Relaxed structures: AgPb2Br5

Hydrostatic pressure was applied to AgPb2Br5. The atoms and the lattice relaxed at each pressure.

AgPb2Br5 (C2/c), relaxed in r2SCAN:
{"group": "C2/c", "cell": {"a": 16.695, "b": 7.164, "c": 8.015, "beta": 95.84}, "sites": [["Ag", "4c", 0.25, 0.25, 0], ["Br", "4e", 0, 0.0717, 0.25], ["Br", "8f", 0.088, 0.3829, 0.9213], ["Br", "8f", 0.222, 0.0856, 0.3204], ["Pb", "8f", 0.1037, 0.2358, 0.5592]]}

AgPb2Br5 (C2/c), relaxed in PBEsol:
{"group": "C2/c", "cell": {"a": 16.317, "b": 7.064, "c": 7.905, "beta": 96.04}, "sites": [["Ag", "4c", 0.25, 0.25, 0], ["Br", "4e", 0, 0.0707, 0.25], ["Br", "8f", 0.0866, 0.3777, 0.9264], ["Br", "8f", 0.2223, 0.0816, 0.3187], ["Pb", "8f", 0.1034, 0.2324, 0.5687]]}

AgPb2Br5 (C2/c), at 0.5 GPa, relaxed in r2SCAN:
{"group": "C2/c", "cell": {"a": 16.622, "b": 7.108, "c": 7.989, "beta": 96.0}, "sites": [["Ag", "4c", 0.25, 0.25, 0], ["Br", "4e", 0, 0.0732, 0.25], ["Br", "8f", 0.0875, 0.382, 0.9224], ["Br", "8f", 0.2216, 0.0863, 0.3191], ["Pb", "8f", 0.1038, 0.2339, 0.5623]]}

AgPb2Br5 (C2/c), at 0.5 GPa, relaxed in PBEsol:
{"group": "C2/c", "cell": {"a": 16.263, "b": 7.004, "c": 7.889, "beta": 96.21}, "sites": [["Ag", "4c", 0.25, 0.25, 0], ["Br", "4e", 0, 0.0734, 0.25], ["Br", "8f", 0.0863, 0.3771, 0.927], ["Br", "8f", 0.2219, 0.0831, 0.3175], ["Pb", "8f", 0.1037, 0.2306, 0.5704]]}

AgPb2Br5 (C2/c), at 1 GPa, relaxed in r2SCAN:
{"group": "C2/c", "cell": {"a": 16.558, "b": 7.052, "c": 7.971, "beta": 96.15}, "sites": [["Ag", "4c", 0.25, 0.25, 0], ["Br", "4e", 0, 0.0752, 0.25], ["Br", "8f", 0.0872, 0.3813, 0.9233], ["Br", "8f", 0.2213, 0.0873, 0.318], ["Pb", "8f", 0.1039, 0.232, 0.5649]]}

AgPb2Br5 (C2/c), at 1 GPa, relaxed in PBEsol:
{"group": "C2/c", "cell": {"a": 16.215, "b": 6.941, "c": 7.882, "beta": 96.34}, "sites": [["Ag", "4c", 0.25, 0.25, 0], ["Br", "4e", 0, 0.0764, 0.25], ["Br", "8f", 0.0861, 0.3766, 0.9273], ["Br", "8f", 0.2216, 0.0847, 0.3166], ["Pb", "8f", 0.1038, 0.2286, 0.572]]}

AgPb2Br5 (C2/c), at 1.5 GPa, relaxed in r2SCAN:
{"group": "C2/c", "cell": {"a": 16.5, "b": 6.994, "c": 7.959, "beta": 96.28}, "sites": [["Ag", "4c", 0.25, 0.25, 0], ["Br", "4e", 0, 0.0775, 0.25], ["Br", "8f", 0.0869, 0.3806, 0.9239], ["Br", "8f", 0.221, 0.0884, 0.3171], ["Pb", "8f", 0.104, 0.2301, 0.5671]]}

AgPb2Br5 (C2/c), at 1.5 GPa, relaxed in PBEsol:
{"group": "C2/c", "cell": {"a": 16.172, "b": 6.874, "c": 7.881, "beta": 96.45}, "sites": [["Ag", "4c", 0.25, 0.25, 0], ["Br", "4e", 0, 0.0799, 0.25], ["Br", "8f", 0.0859, 0.3761, 0.9273], ["Br", "8f", 0.2213, 0.0866, 0.316], ["Pb", "8f", 0.104, 0.2266, 0.5735]]}

AgPb2Br5 (C2/c), at 2 GPa, relaxed in r2SCAN:
{"group": "C2/c", "cell": {"a": 16.444, "b": 6.935, "c": 7.953, "beta": 96.4}, "sites": [["Ag", "4c", 0.25, 0.25, 0], ["Br", "4e", 0, 0.0802, 0.25], ["Br", "8f", 0.0867, 0.38, 0.9242], ["Br", "8f", 0.2208, 0.0897, 0.3165], ["Pb", "8f", 0.1041, 0.2282, 0.569]]}

AgPb2Br5 (C2/c), at 2 GPa, relaxed in PBEsol:
{"group": "C2/c", "cell": {"a": 16.131, "b": 6.804, "c": 7.887, "beta": 96.55}, "sites": [["Ag", "4c", 0.25, 0.25, 0], ["Br", "4e", 0, 0.0838, 0.25], ["Br", "8f", 0.0858, 0.3756, 0.9271], ["Br", "8f", 0.221, 0.0887, 0.3156], ["Pb", "8f", 0.1041, 0.2244, 0.5749]]}
